Relaxed structures: Ni4B3

Hydrostatic pressure was applied to Ni4B3. The atoms and the lattice relaxed at each pressure.

Ni4B3 (Pnma), at 3 GPa, relaxed in r2SCAN (VASP):
{"group": "Pnma", "cell": {"a": 11.801, "b": 2.969, "c": 6.492}, "sites": [["B", "4c", 0.0255, 0.75, 0.9365], ["B", "4c", 0.0397, 0.25, 0.4779], ["B", "4c", 0.2426, 0.75, 0.1841], ["Ni", "4c", 0.0504, 0.75, 0.2507], ["Ni", "4c", 0.1234, 0.75, 0.6685], ["Ni", "4c", 0.1486, 0.25, 0.9919], ["Ni", "4c", 0.2006, 0.25, 0.3808]]}

Ni4B3 (Pnma), at 3 GPa, relaxed in PBEsol (VASP):
{"group": "Pnma", "cell": {"a": 11.768, "b": 2.97, "c": 6.468}, "sites": [["B", "4c", 0.0256, 0.75, 0.9358], ["B", "4c", 0.0398, 0.25, 0.4778], ["B", "4c", 0.2426, 0.75, 0.1826], ["Ni", "4c", 0.0507, 0.75, 0.2503], ["Ni", "4c", 0.1234, 0.75, 0.6674], ["Ni", "4c", 0.1486, 0.25, 0.9908], ["Ni", "4c", 0.2008, 0.25, 0.3799]]}

Ni4B3 (Pnma), at 6 GPa, relaxed in r2SCAN (VASP):
{"group": "Pnma", "cell": {"a": 11.761, "b": 2.96, "c": 6.47}, "sites": [["B", "4c", 0.0256, 0.75, 0.9362], ["B", "4c", 0.0398, 0.25, 0.4779], ["B", "4c", 0.2426, 0.75, 0.1836], ["Ni", "4c", 0.0504, 0.75, 0.2506], ["Ni", "4c", 0.1235, 0.75, 0.6682], ["Ni", "4c", 0.1487, 0.25, 0.9916], ["Ni", "4c", 0.2006, 0.25, 0.3806]]}

Ni4B3 (Pnma), at 6 GPa, relaxed in PBEsol (VASP):
{"group": "Pnma", "cell": {"a": 11.728, "b": 2.961, "c": 6.446}, "sites": [["B", "4c", 0.0256, 0.75, 0.9355], ["B", "4c", 0.0399, 0.25, 0.4777], ["B", "4c", 0.2425, 0.75, 0.1822], ["Ni", "4c", 0.0508, 0.75, 0.2502], ["Ni", "4c", 0.1235, 0.75, 0.6671], ["Ni", "4c", 0.1487, 0.25, 0.9904], ["Ni", "4c", 0.2008, 0.25, 0.3796]]}

Ni4B3 (Pnma), at 9 GPa, relaxed in r2SCAN (VASP):
{"group": "Pnma", "cell": {"a": 11.722, "b": 2.95, "c": 6.448}, "sites": [["B", "4c", 0.0257, 0.75, 0.9359], ["B", "4c", 0.0398, 0.25, 0.4779], ["B", "4c", 0.2425, 0.75, 0.1832], ["Ni", "4c", 0.0505, 0.75, 0.2504], ["Ni", "4c", 0.1236, 0.75, 0.6679], ["Ni", "4c", 0.1488, 0.25, 0.9912], ["Ni", "4c", 0.2006, 0.25, 0.3803]]}

Ni4B3 (Pnma), at 9 GPa, relaxed in PBEsol (VASP):
{"group": "Pnma", "cell": {"a": 11.69, "b": 2.952, "c": 6.425}, "sites": [["B", "4c", 0.0257, 0.75, 0.9352], ["B", "4c", 0.04, 0.25, 0.4777], ["B", "4c", 0.2425, 0.75, 0.1819], ["Ni", "4c", 0.0509, 0.75, 0.25], ["Ni", "4c", 0.1236, 0.75, 0.6669], ["Ni", "4c", 0.1488, 0.25, 0.9901], ["Ni", "4c", 0.2008, 0.25, 0.3794]]}
